Tetragonal Rb2TeCl4Br2 from first principles

This crystal was derived from Cs2SCl4Br2 (I4/mmm) by replacing Cs by Rb, then replacing S by Te.

We optimised the atoms and lattice with plane-wave HSE06 in VASP, keeping the symmetry. For comparison we relaxed it with r2SCAN (VASP) and the machine-learned potential PET-OMat-S+D3(BJ).

Computing times, on virtual CPUs of a shared Intel Xeon server
Method | k-points | One run
HSE06 (VASP) | 3×3×3 | not given
r2SCAN (VASP) | 5×5×5 | not given
SCAN (GPAW) | 5×5×5 | 6.3 min on 4 CPUs
RS-DDH (VASP) | 3×3×3 | not given
HSE06+BSE (VASP) | 5×5×5 | not given
PET-OMat-S+D3(BJ) | n/a | under 1 s on 1 CPU
One run is the wall time to compute the 9-atom cell from scratch, at fixed geometry with those k-points, plus any analysis of its bands, orbitals and charges, which differs between methods. One run of RS-DDH (VASP) leaves out the run for its permittivity. Semilocal runs correct the energies, forces and stresses of HSE06 (VASP) for a coarse k-mesh, and a single run's time leaves them out. The time of a method with +BSE in its name includes its semilocal bands and screening, but not the run whose gap it borrows.

A machine-learned potential finds that this structure, once disturbed, distorts and gains at least 6 meV per atom. Spin-orbit coupling is left out of the properties listed below, though the crystal holds Te. The formation energy's elemental references include the Br2 molecule.

The crystal is tetragonal (I4/mmm). Its primitive cell in POSCAR format:
Rb2TeCl4Br2
1.0
-3.7593 3.7593 5.3419
3.7593 -3.7593 5.3419
3.7593 3.7593 -5.3419
Te Cl Br Rb
1 4 2 2
Direct
0 0 0
0.2382 0.2382 0.4765
0.7618 0.7618 0.5235
0.2382 0.7618 0
0.7618 0.2382 0
0.2525 0.2525 0
0.7475 0.7475 0
0.75 0.25 0.5
0.25 0.75 0.5

At 0 K, PET-OMat-S+D3(BJ) finds it unstable, with imaginary vibration at the zone centre (down to 32i cm⁻¹).

Property | HSE06 | r2SCAN | PET-OMat-S+D3(BJ)
Band gap (eV) | 2.98 | 2.38 | n/a
Formation energy (eV/atom) | −1.260 | −1.419 | −1.509
Volume per atom (Å³) | 33.55 | 32.08 | 31.65
Harmonic-mean electron mass (m_e) | 0.556 | 0.530 | n/a
Harmonic-mean hole mass (m_e) | 1.36 | 1.31 | n/a

In HSE06 the gap is indirect. The hybrid RS-DDH in the program VASP disagrees on the band gap, giving 3.88 eV. Excitons were added by the Bethe-Salpeter equation (HSE06+BSE, in VASP), on r2SCAN bands moved rigidly to the gap of HSE06. In tests, such excitons' binding energies lay 10 to 90% above those of published calculations. The ions are held still. In a polar crystal their screening weakens the real binding, at times severalfold if it is well under 1 eV. HSE06's gap is often 1 to 3 eV too narrow in a wide-gap crystal, and about 1 eV in a thin film, which puts the excitons too low by as much, and an index up to 15% too high. In HSE06+BSE, the lowest direct exciton's binding energy is 0.80 eV and the lowest bright exciton's energy is 2.50 eV. The binding energy counts from the smallest direct gap, and that exciton is bright.